Relaxed structures: ZnO

Films of ZnO with (110) faces were cut to different thicknesses. Each has the bulk's composition, and bare surfaces. The in-plane lattice was held at the bulk's, and all atoms relaxed.

The (110) surface of ZnO (F-43m), 4.8 Å film, relaxed in PBEsol (VASP):
6
Lattice="4.5586 0 0 0 3.2234 0 0 0 16.2234" pbc="T T F"
O 3.332 0 6.488
Zn 2.444 1.612 6.705
Zn 4.492 0 8.112
O 1.052 1.612 8.112
Zn 2.444 1.612 9.518
O 3.332 0 9.736

The (110) surface of ZnO (F-43m), 6.4 Å film, relaxed in PBEsol (VASP):
8
Lattice="4.5586 0 0 0 3.2234 0 0 0 17.8352" pbc="T T F"
O 3.339 0 6.478
Zn 2.461 1.612 6.763
Zn 4.519 0 8.033
O 1.078 1.612 8.131
O 3.357 0 9.705
Zn 2.239 1.612 9.802
Zn 0.181 0 11.073
O 1.06 1.612 11.357

The (110) surface of ZnO (F-43m), 8.1 Å film, relaxed in PBEsol (VASP):
10
Lattice="4.5586 0 0 0 3.2234 0 0 0 19.4469" pbc="T T F"
O 3.358 0 6.484
Zn 2.477 1.612 6.741
Zn 4.516 0 8.069
O 1.084 1.612 8.108
O 3.382 0 9.723
Zn 2.24 1.612 9.723
O 1.084 1.612 11.339
Zn 4.516 0 11.378
Zn 2.477 1.612 12.706
O 3.358 0 12.962

The (110) surface of ZnO (F-43m), 9.7 Å film, relaxed in PBEsol (VASP):
12
Lattice="4.5586 0 0 0 3.2234 0 0 0 21.0586" pbc="T T F"
O 3.363 0 6.48
Zn 2.483 1.612 6.75
Zn 4.53 0 8.053
O 1.094 1.612 8.117
O 3.383 0 9.704
Zn 2.241 1.612 9.754
Zn 4.521 0 11.305
O 1.104 1.612 11.354
O 3.374 0 12.941
Zn 2.251 1.612 13.006
Zn 0.204 0 14.309
O 1.083 1.612 14.579
